Computed properties of C4HAs5 (P21/c)

This crystal was derived from C4HN5 (P21/c) by replacing N by As.

Structure relaxed by r2SCAN+D3(BJ) in our DFT code. Also run on that structure: the hybrid HSE06+D3(BJ) (VASP). Relaxed separately: rVV10 (our DFT code).

Computing times, on virtual CPUs of a shared Intel Xeon server
Method | k-points | One run
r2SCAN+D3(BJ) (our DFT code) | 3×2×3 | 2.4 min on 2 CPUs
r2SCAN+D3(BJ) (VASP) | 3×2×3 | not given
rVV10 (our DFT code) | 3×2×3 | 2.1 min on 2 CPUs
HISS (our DFT code) | 2×2×2 | 1.9 min on 6 CPUs
HSE06+D3(BJ) (VASP) | 2×2×2 | not given
One run is the wall time to compute the 40-atom cell from scratch, at fixed geometry with those k-points, plus any analysis of its bands, orbitals and charges, which differs between methods. Semilocal runs correct the energies, forces and stresses of HISS (our DFT code) and HSE06+D3(BJ) (VASP) for a coarse k-mesh, and a single run's time leaves them out.

An atom moved by 2.6 Å as the cell relaxed, so its bonds may not be those that it was built with. The cell's proportions changed by 36% as it relaxed. The formation energy's elemental references include diamond-cubic C. The HSE06+D3(BJ) k-mesh is coarse, which can put its gap about 0.1 eV off.

The crystal is monoclinic, P21/c (No. 14), with a = 7.005 Å, b = 10.101 Å, c = 9.162 Å, β = 92.4°. Its sites are H 4e (0.667, 0.1863, 0.129); C 4e (0.055, 0.6449, 0.297), 4e (0.090, 0.1084, 0.315), 4e (0.754, 0.1500, 0.221), 4e (0.087, 0.1554, 0.454); As 4e (0.003, 0.3427, 0.489), 4e (0.346, 0.1518, 0.036), 4e (0.315, 0.0040, 0.247), 4e (0.607, 0.0938, 0.387), 4e (0.227, 0.3734, 0.134).

Property | r2SCAN+D3(BJ) | HSE06+D3(BJ) | rVV10
Band gap (eV) | 0.68 | 1.06 | 0.50
Formation energy (eV/atom) | 0.462 | n/a | 0.432
Volume per atom (Å³) | 16.19 | n/a | 16.95
Bulk modulus (GPa) | n/a | n/a | 31
Harmonic-mean electron mass (m_e) | n/a | n/a | 0.984
Harmonic-mean hole mass (m_e) | 1.15 | 1.07 | n/a

In r2SCAN+D3(BJ) the gap is indirect; the valence edge is mainly As p and C p; the conduction edge is mainly As p and C p.

At 0 K, rVV10 finds no imaginary vibration at the zone centre. In r2SCAN+D3(BJ) it is unstable against its elements.